Relaxed structures: TaNbMoMn

Films of TaNbMoMn with (110) faces were cut to different thicknesses. Each has the bulk's composition, and bare surfaces. The in-plane lattice was held at the bulk's, and all atoms relaxed.

The (110) surface of TaNbMoMn (P4mm), 6.6 Å film, spin-polarized, relaxed in r2SCAN (doubtful: the cells may be in different spin or electronic states, so their differences needn't come from the stated change):
12
Lattice="6.2853 0 0 0 4.4394 0 0 0 17.412" pbc="T T F"
Nb 3.12 2.22 6.399
Mn 1.509 0 6.53
Mo 4.657 0 6.489
Ta 6.216 2.22 6.472
Nb 3.099 0 8.706
Ta 6.212 0 8.706
Mn 1.509 2.22 8.706
Mo 4.65 2.22 8.706
Mn 1.509 0 10.882
Mo 4.657 0 10.923
Ta 6.216 2.22 10.94
Nb 3.12 2.22 11.013

The (110) surface of TaNbMoMn (P4mm), 6.6 Å film, spin-polarized, relaxed in PBEsol:
12
Lattice="6.237 0 0 0 4.4099 0 0 0 17.412" pbc="T T F"
Mo 4.622 0 6.502
Nb 3.032 2.205 6.501
Ta 0.003 2.205 6.55
Mn 1.506 0 6.665
Nb 3.026 0 8.706
Ta 6.203 0 8.706
Mn 1.483 2.205 8.706
Mo 4.607 2.205 8.706
Mn 1.506 0 10.747
Mo 4.622 0 10.91
Ta 0.003 2.205 10.862
Nb 3.032 2.205 10.911

The (110) surface of TaNbMoMn (P4mm), 6.6 Å film, spin-polarized, relaxed in r2SCAN+rVV10 (doubtful: the cells may be in different spin or electronic states, so their differences needn't come from the stated change):
12
Lattice="6.2726 0 0 0 4.4274 0 0 0 17.412" pbc="T T F"
Nb 3.11 2.214 6.404
Mn 1.507 0 6.536
Mo 4.648 0 6.49
Ta 6.207 2.214 6.477
Nb 3.09 0 8.706
Ta 6.203 0 8.706
Mn 1.506 2.214 8.706
Mo 4.64 2.214 8.706
Mn 1.507 0 10.876
Mo 4.648 0 10.922
Ta 6.207 2.214 10.935
Nb 3.11 2.214 11.008

The (110) surface of TaNbMoMn (P4mm), 8.8 Å film, relaxed in r2SCAN (doubtful: the cells may be in different spin or electronic states, so their differences needn't come from the stated change):
16
Lattice="6.2853 0 0 0 4.4394 0 0 0 19.618" pbc="T T F"
Mo 4.67 0 6.451
Nb 3.044 2.22 6.515
Ta 0.018 2.22 6.573
Mn 1.52 0 6.725
Nb 3.025 0 8.688
Ta 6.276 0 8.7
Mn 1.503 2.22 8.696
Mo 4.643 2.22 8.68
Mn 1.503 0 10.922
Mo 4.643 0 10.938
Nb 3.025 2.22 10.93
Ta 6.276 2.22 10.918
Mn 1.52 2.22 12.893
Ta 0.018 0 13.045
Nb 3.044 0 13.103
Mo 4.67 2.22 13.167

The (110) surface of TaNbMoMn (P4mm), 8.8 Å film, relaxed in PBEsol:
16
Lattice="6.237 0 0 0 4.4099 0 0 0 19.618" pbc="T T F"
Mo 4.631 0 6.494
Nb 3.017 2.205 6.537
Ta 0.019 2.205 6.586
Mn 1.511 0 6.745
Nb 3.006 0 8.696
Ta 6.227 0 8.708
Mn 1.493 2.205 8.702
Mo 4.607 2.205 8.693
Mn 1.493 0 10.916
Mo 4.607 0 10.925
Nb 3.006 2.205 10.922
Ta 6.227 2.205 10.91
Mn 1.511 2.205 12.873
Ta 0.019 0 13.032
Nb 3.017 0 13.081
Mo 4.631 2.205 13.124

The (110) surface of TaNbMoMn (P4mm), 8.8 Å film, relaxed in r2SCAN+rVV10 (doubtful: the cells may be in different spin or electronic states, so their differences needn't come from the stated change):
16
Lattice="6.2726 0 0 0 4.4274 0 0 0 19.618" pbc="T T F"
Mo 4.66 0 6.455
Nb 3.037 2.214 6.515
Ta 0.019 2.214 6.575
Mn 1.517 0 6.729
Nb 3.019 0 8.691
Ta 6.263 0 8.703
Mn 1.5 2.214 8.7
Mo 4.633 2.214 8.683
Mn 1.5 0 10.918
Mo 4.633 0 10.935
Nb 3.019 2.214 10.927
Ta 6.263 2.214 10.915
Mn 1.517 2.214 12.889
Ta 0.019 0 13.043
Nb 3.037 0 13.103
Mo 4.66 2.214 13.163

The (110) surface of TaNbMoMn (P4mm), 11.0 Å film, relaxed in r2SCAN (doubtful: the cells may be in different spin or electronic states, so their differences needn't come from the stated change):
20
Lattice="6.2853 0 0 0 4.4394 0 0 0 21.8241" pbc="T T F"
Mo 4.673 0 6.426
Nb 3.049 2.22 6.5
Ta 0.02 2.22 6.565
Mn 1.52 0 6.72
Nb 3.03 0 8.683
Ta 6.277 0 8.704
Mn 1.505 2.22 8.708
Mo 4.646 2.22 8.659
Mn 1.504 0 10.912
Mo 4.64 0 10.912
Nb 3.024 2.22 10.912
Ta 6.28 2.22 10.912
Nb 3.03 0 13.141
Ta 6.277 0 13.121
Mn 1.505 2.22 13.116
Mo 4.646 2.22 13.165
Mn 1.52 0 15.104
Ta 0.02 2.22 15.259
Nb 3.049 2.22 15.324
Mo 4.673 0 15.398

The (110) surface of TaNbMoMn (P4mm), 11.0 Å film, relaxed in PBEsol:
20
Lattice="6.237 0 0 0 4.4099 0 0 0 21.8241" pbc="T T F"
Mo 4.634 0 6.481
Nb 3.024 2.205 6.532
Ta 0.021 2.205 6.588
Mn 1.512 0 6.752
Nb 3.01 0 8.699
Ta 6.227 0 8.719
Mn 1.494 2.205 8.719
Mo 4.61 2.205 8.679
Mn 1.494 0 10.912
Mo 4.603 0 10.912
Nb 3.001 2.205 10.912
Ta 6.23 2.205 10.912
Nb 3.01 0 13.125
Ta 6.227 0 13.106
Mn 1.494 2.205 13.106
Mo 4.61 2.205 13.145
Mn 1.512 0 15.072
Ta 0.021 2.205 15.236
Mo 4.634 0 15.343
Nb 3.024 2.205 15.292

The (110) surface of TaNbMoMn (P4mm), 11.0 Å film, relaxed in r2SCAN+rVV10 (doubtful: the cells may be in different spin or electronic states, so their differences needn't come from the stated change):
20
Lattice="6.2726 0 0 0 4.4274 0 0 0 21.8241" pbc="T T F"
Mo 4.664 0 6.434
Nb 3.042 2.214 6.505
Ta 0.021 2.214 6.571
Mn 1.518 0 6.727
Nb 3.024 0 8.689
Ta 6.265 0 8.709
Mn 1.502 2.214 8.714
Mo 4.636 2.214 8.665
Mn 1.501 0 10.912
Mo 4.631 0 10.912
Nb 3.017 2.214 10.912
Ta 6.268 2.214 10.912
Nb 3.024 0 13.135
Ta 6.265 0 13.115
Mn 1.502 2.214 13.11
Mo 4.636 2.214 13.159
Mn 1.518 0 15.097
Ta 0.021 2.214 15.253
Nb 3.042 2.214 15.319
Mo 4.664 0 15.39

The (110) surface of TaNbMoMn (P4mm), 13.2 Å film, relaxed in r2SCAN (doubtful: the cells may be in different spin or electronic states, so their differences needn't come from the stated change):
24
Lattice="6.2853 0 0 0 4.4394 0 0 0 24.0301" pbc="T T F"
Mo 4.676 0 6.425
Nb 3.05 2.22 6.495
Ta 0.022 2.22 6.561
Mn 1.522 0 6.712
Mo 4.649 2.22 8.649
Nb 3.031 0 8.671
Ta 6.279 0 8.695
Mn 1.507 2.22 8.694
Mn 1.505 0 10.927
Mo 4.643 0 10.893
Nb 3.025 2.22 10.908
Ta 6.28 2.22 10.915
Nb 3.025 0 13.122
Ta 6.28 0 13.115
Mn 1.505 2.22 13.103
Mo 4.643 2.22 13.137
Mn 1.507 0 15.336
Ta 6.279 2.22 15.336
Mo 4.649 0 15.381
Nb 3.031 2.22 15.359
Mn 1.522 2.22 17.318
Ta 0.022 0 17.469
Nb 3.05 0 17.535
Mo 4.676 2.22 17.605

The (110) surface of TaNbMoMn (P4mm), 13.2 Å film, relaxed in PBEsol:
24
Lattice="6.237 0 0 0 4.4099 0 0 0 24.0301" pbc="T T F"
Mo 4.638 0 6.482
Nb 3.027 2.205 6.537
Ta 0.021 2.205 6.591
Mn 1.514 0 6.751
Nb 3.011 0 8.695
Ta 6.229 0 8.716
Mn 1.497 2.205 8.716
Mo 4.612 2.205 8.677
Mn 1.494 0 10.934
Mo 4.606 0 10.902
Nb 3.003 2.205 10.916
Ta 6.229 2.205 10.921
Nb 3.003 0 13.114
Ta 6.229 0 13.109
Mn 1.494 2.205 13.096
Mo 4.606 2.205 13.128
Mn 1.497 0 15.314
Nb 3.011 2.205 15.335
Ta 6.229 2.205 15.314
Mo 4.612 0 15.353
Mn 1.514 2.205 17.279
Ta 0.021 0 17.439
Nb 3.027 0 17.493
Mo 4.638 2.205 17.548

The (110) surface of TaNbMoMn (P4mm), 13.2 Å film, relaxed in r2SCAN+rVV10 (doubtful: the cells may be in different spin or electronic states, so their differences needn't come from the stated change):
24
Lattice="6.2726 0 0 0 4.4274 0 0 0 24.0301" pbc="T T F"
Mo 4.667 0 6.434
Nb 3.042 2.214 6.505
Ta 0.023 2.214 6.57
Mn 1.519 0 6.723
Nb 3.025 0 8.681
Ta 6.267 0 8.704
Mn 1.505 2.214 8.705
Mo 4.639 2.214 8.658
Mn 1.502 0 10.929
Mo 4.634 0 10.897
Nb 3.019 2.214 10.911
Ta 6.268 2.214 10.917
Nb 3.019 0 13.119
Ta 6.268 0 13.113
Mn 1.502 2.214 13.101
Mo 4.634 2.214 13.133
Mn 1.505 0 15.326
Nb 3.025 2.214 15.349
Ta 6.267 2.214 15.326
Mo 4.639 0 15.372
Mn 1.519 2.214 17.308
Ta 0.023 0 17.46
Nb 3.042 0 17.525
Mo 4.667 2.214 17.596
